Crystal record: AlBi2Se4 (Pbam)

This crystal was built from InBi2S4 (Pbam) by replacing S by Se, then replacing In by Al.

How was it computed?
The geometry is from PBEsol (VASP, 450 eV cutoff) under symmetry constraints. Single-point runs followed with the hybrid HSE06 (VASP). Values from the machine-learned potential MACE-MPA-0 follow a separate relaxation.

Computing times, on virtual CPUs of a shared Intel Xeon server
Method | k-points | One run
PBEsol (VASP) | 5×3×8 | 3.1 min on 2 CPUs
r2SCAN (VASP) | 5×3×8 | 2.7 min on 6 CPUs
HSE06 (VASP) | 6×4×8 | 2 h on 16 CPUs
MACE-MPA-0 | n/a | under 1 s on 1 CPU
One run is the wall time to compute the 14-atom cell from scratch, at fixed geometry with those k-points, plus any analysis of its bands, orbitals and charges, which differs between methods. HSE06 (VASP) takes its exact exchange from every second k-point along each axis.

The cell's proportions changed by 29% as it relaxed. A machine-learned potential finds that this structure, once disturbed, distorts and gains at least 24 meV per atom. HSE06 tends to make a metal's bands too wide and its moments too large, so a GGA is often nearer to measurement. The density of states is a broadened average over interpolated bands, and can be 20% or more from the value at the Fermi level itself.

Where are the atoms?
The crystal is orthorhombic (Pbam). Its primitive cell in POSCAR format:
AlBi2Se4
1.0
7.4167 0 0
0 12.5966 0
0 0 3.7689
Se Al Bi
8 2 4
Direct
0.2221 0.05 0
0.7779 0.95 0
0.7221 0.45 0
0.2779 0.55 0
0.1097 0.8065 0.5
0.8903 0.1935 0.5
0.6097 0.6935 0.5
0.3903 0.3065 0.5
0 0 0.5
0.5 0.5 0.5
0.1082 0.3486 0
0.8918 0.6514 0
0.6082 0.1514 0
0.3918 0.8486 0

What does the calculation predict?
Property | PBEsol | HSE06 | MACE-MPA-0
Formation energy (eV/atom) | −0.425 | n/a | −0.476
Volume per atom (Å³) | 25.15 | n/a | 27.03
Bulk modulus (GPa) | n/a | n/a | 27
Density of states within 0.4 eV of E_F (states/eV per atom) | 0.36 | 0.30 | n/a

It has no band gap in PBEsol, and the states at the Fermi level are mainly Bi p and Se p. It has none in HSE06 either. The tight-binding model GFN1-xTB has no result, as it relaxes the crystal to another structure.

What is known of its stability?
At 0 K, MACE-MPA-0 finds a vibration that is very soft or unstable.